Crystal record: Fe7Pt6Pd (P4/mmm)

The starting structure is that of FePt (P4/mmm), with 1/7 of the Pt replaced by Pd in one ordered arrangement.

How was it computed?
Our DFT code relaxed the cell in PBEsol, with our DFT code's soft PAW datasets, plane waves to 420 eV, Gaussian smearing of 0.1 eV. That geometry also served for MVS (VASP) and r2SCAN (VASP). A copy was also relaxed with the machine-learned potential MACE-MPA-0.

Computing times, on virtual CPUs of a shared AMD EPYC server
Method | k-points | One run
PBEsol (our DFT code) | 12×12×1 | 68 s on 2 CPUs
MVS (VASP) | 12×12×1 | not given
r2SCAN (VASP) | 12×12×1 | not given
HSE06 (our DFT code) | 11×11×1 | 1.9 min on 16 CPUs
MACE-MPA-0 | n/a | under 1 s on 1 CPU
PBEsol+DMFT (w2dynamics) | 14×14×2 | not given
One run is the wall time to compute the 14-atom cell from scratch, at fixed geometry with those k-points, plus any analysis of its bands, orbitals and charges, which differs between methods. DMFT's k-points and times are for primitive cells, which can have fewer atoms, and one run covers its bands and all the iterations of its loop.

MVS is the meta-GGA “made very simple”, a forerunner of SCAN. The density of states is a broadened average over interpolated bands, and can be 20% or more from the value at the Fermi level itself. Bulk Fe7Pt6Pd was computed with parallel spins. At its relaxed geometry under PBEsol, the lower of two antiparallel starts ends within 15 meV per magnetic atom, so the true order is left open.

What does the calculation predict?
Formation energy (eV/atom): PBEsol gives −0.174, MACE-MPA-0 gives −0.208
Bulk modulus (GPa): PBEsol gives 225, MACE-MPA-0 gives 199
Density of states within 0.4 eV of E_F (states/eV per atom): PBEsol gives 0.77, MVS gives 0.62, r2SCAN gives 0.60
Shear modulus (GPa): PBEsol gives 107, MACE-MPA-0 gives 85

Local-orbital PBEsol in the program CP2K has no result, as it didn't converge within the allowed steps.

What is known of its stability?
At 0 K, PBEsol finds no imaginary vibration at the zone centre.

Where are the atoms?
The crystal is tetragonal (P4/mmm). Its primitive cell in extended XYZ format, in Å:
14
Lattice="2.6895 0 0 0 2.6895 0 0 0 25.9464" pbc="T T T"
Fe 0 0 16.684
Fe 0 0 20.396
Fe 0 0 24.101
Fe 0 0 1.846
Fe 0 0 5.55
Fe 0 0 9.262
Fe 0 0 12.973
Pd 1.345 1.345 0
Pt 1.345 1.345 18.54
Pt 1.345 1.345 22.255
Pt 1.345 1.345 3.691
Pt 1.345 1.345 7.407
Pt 1.345 1.345 11.117
Pt 1.345 1.345 14.829